Relaxed structures: SrRh2

Films of SrRh2 with (10-10) faces were cut to different thicknesses. Each has the bulk's composition, and bare surfaces. The in-plane lattice was held at the bulk's, and all atoms relaxed.

SrRh2 (P63/mmc), relaxed in r2SCAN:
{"group": "P6_3/mmc", "cell": {"a": 5.424, "c": 8.922}, "sites": [["Rh", "2a", 0, 0, 0], ["Rh", "6h", 0.1677, 0.3354, 0.75], ["Sr", "4f", "1/3", "2/3", 0.0677]]}

SrRh2 (P63/mmc), relaxed in PBEsol:
{"group": "P6_3/mmc", "cell": {"a": 5.379, "c": 8.83}, "sites": [["Rh", "2a", 0, 0, 0], ["Rh", "6h", 0.1676, 0.3353, 0.75], ["Sr", "4f", "1/3", "2/3", 0.0672]]}

The (10-10) surface of SrRh2 (P63/mmc), 4.7 Å film, relaxed in r2SCAN:
12
Lattice="5.424 0 0 0 8.9221 0 0 0 16.1235" pbc="T T F"
Sr 0 0.272 6.208
Sr 0 4.189 6.208
Rh 2.712 2.231 6.495
Rh 1.224 6.692 7.628
Rh 4.2 6.692 7.628
Rh 2.712 0 8.062
Rh 2.712 4.461 8.062
Rh 1.224 2.231 8.495
Rh 4.2 2.231 8.495
Rh 2.712 6.692 9.629
Sr 0 4.733 9.915
Sr 0 8.65 9.915

The (10-10) surface of SrRh2 (P63/mmc), 4.7 Å film, relaxed in PBEsol:
12
Lattice="5.3789 0 0 0 8.8297 0 0 0 16.1235" pbc="T T F"
Sr 0 0.286 6.234
Sr 0 4.129 6.234
Rh 2.689 2.207 6.506
Rh 1.223 6.622 7.615
Rh 4.156 6.622 7.615
Rh 2.689 0 8.062
Rh 2.689 4.415 8.062
Rh 1.223 2.207 8.509
Rh 4.156 2.207 8.509
Rh 2.689 6.622 9.617
Sr 0 4.701 9.89
Sr 0 8.544 9.89

The (10-10) surface of SrRh2 (P63/mmc), 9.3 Å film, relaxed in r2SCAN:
24
Lattice="5.424 0 0 0 8.9221 0 0 0 20.7818" pbc="T T F"
Sr 0 0.359 6.249
Sr 0 4.102 6.249
Rh 2.712 2.231 6.559
Rh 1.373 6.692 7.417
Rh 4.051 6.692 7.417
Rh 2.712 0.033 7.994
Rh 2.712 4.428 7.994
Rh 1.315 2.231 8.756
Rh 4.109 2.231 8.756
Sr 0 5.048 9.637
Sr 0 8.335 9.637
Rh 2.712 6.692 9.692
Sr 2.712 0.587 11.145
Rh 0 2.231 11.09
Sr 2.712 3.874 11.145
Rh 1.397 6.692 12.026
Rh 4.027 6.692 12.026
Rh 0 4.494 12.788
Rh 0 8.889 12.788
Rh 1.339 2.231 13.365
Rh 4.085 2.231 13.365
Rh 0 6.692 14.223
Sr 2.712 4.82 14.533
Sr 2.712 8.563 14.533

The (10-10) surface of SrRh2 (P63/mmc), 9.3 Å film, relaxed in PBEsol:
24
Lattice="5.3789 0 0 0 8.8297 0 0 0 20.7818" pbc="T T F"
Sr 0 0.365 6.298
Sr 0 4.05 6.298
Rh 2.689 2.207 6.587
Rh 1.356 6.622 7.433
Rh 4.023 6.622 7.433
Rh 2.689 0.025 8.027
Rh 2.689 4.39 8.027
Rh 1.31 2.207 8.771
Rh 4.068 2.207 8.771
Sr 0 4.995 9.645
Sr 0 8.25 9.645
Rh 2.689 6.622 9.694
Sr 2.689 0.58 11.137
Rh 0 2.207 11.088
Sr 2.689 3.835 11.137
Rh 1.379 6.622 12.011
Rh 4 6.622 12.011
Rh 0 4.44 12.755
Rh 0 8.805 12.755
Rh 1.334 2.207 13.349
Rh 4.045 2.207 13.349
Rh 0 6.622 14.195
Sr 2.689 4.779 14.484
Sr 2.689 8.465 14.484

The (10-10) surface of SrRh2 (P63/mmc), 14.0 Å film, relaxed in r2SCAN:
36
Lattice="5.424 0 0 0 8.9221 0 0 0 25.4401" pbc="T T F"
Sr 0 0.35 6.223
Sr 0 4.111 6.223
Rh 2.712 2.231 6.554
Rh 1.361 6.692 7.399
Rh 4.063 6.692 7.399
Rh 2.712 0.024 7.995
Rh 2.712 4.437 7.995
Rh 1.312 2.231 8.728
Rh 4.112 2.231 8.728
Sr 0 5.032 9.597
Sr 0 8.351 9.597
Rh 2.712 6.692 9.657
Sr 2.712 0.612 11.145
Rh 0 2.231 11.1
Sr 2.712 3.849 11.145
Rh 1.337 6.692 11.94
Rh 4.087 6.692 11.94
Rh 0 0 12.72
Rh 0 4.461 12.72
Rh 1.337 2.231 13.5
Rh 4.087 2.231 13.5
Sr 2.712 5.073 14.295
Rh 0 6.692 14.34
Sr 2.712 8.31 14.295
Sr 0 0.571 15.843
Rh 2.712 2.231 15.783
Sr 0 3.89 15.843
Rh 1.312 6.692 16.712
Rh 4.112 6.692 16.712
Rh 2.712 4.485 17.445
Rh 2.712 8.898 17.445
Rh 1.361 2.231 18.041
Rh 4.063 2.231 18.041
Rh 2.712 6.692 18.886
Sr 0 4.811 19.217
Sr 0 8.572 19.217

The (10-10) surface of SrRh2 (P63/mmc), 14.0 Å film, relaxed in PBEsol:
36
Lattice="5.3789 0 0 0 8.8297 0 0 0 25.4401" pbc="T T F"
Sr 0 0.356 6.289
Sr 0 4.059 6.289
Rh 2.689 2.207 6.598
Rh 1.346 6.622 7.434
Rh 4.033 6.622 7.434
Rh 2.689 0.02 8.041
Rh 2.689 4.395 8.041
Rh 1.303 2.207 8.762
Rh 4.075 2.207 8.762
Sr 0 4.978 9.626
Sr 0 8.266 9.626
Rh 2.689 6.622 9.677
Rh 0 2.207 11.12
Sr 2.689 0.602 11.159
Sr 2.689 3.812 11.159
Rh 1.328 6.622 11.947
Rh 4.051 6.622 11.947
Rh 0 0 12.72
Rh 0 4.415 12.72
Rh 1.328 2.207 13.493
Rh 4.051 2.207 13.493
Sr 2.689 5.017 14.281
Rh 0 6.622 14.32
Sr 2.689 8.227 14.281
Sr 0 0.563 15.814
Rh 2.689 2.207 15.763
Sr 0 3.852 15.814
Rh 1.303 6.622 16.678
Rh 4.075 6.622 16.678
Rh 2.689 4.435 17.399
Rh 2.689 8.81 17.399
Rh 1.346 2.207 18.006
Rh 4.033 2.207 18.006
Rh 2.689 6.622 18.842
Sr 0 4.771 19.151
Sr 0 8.474 19.151
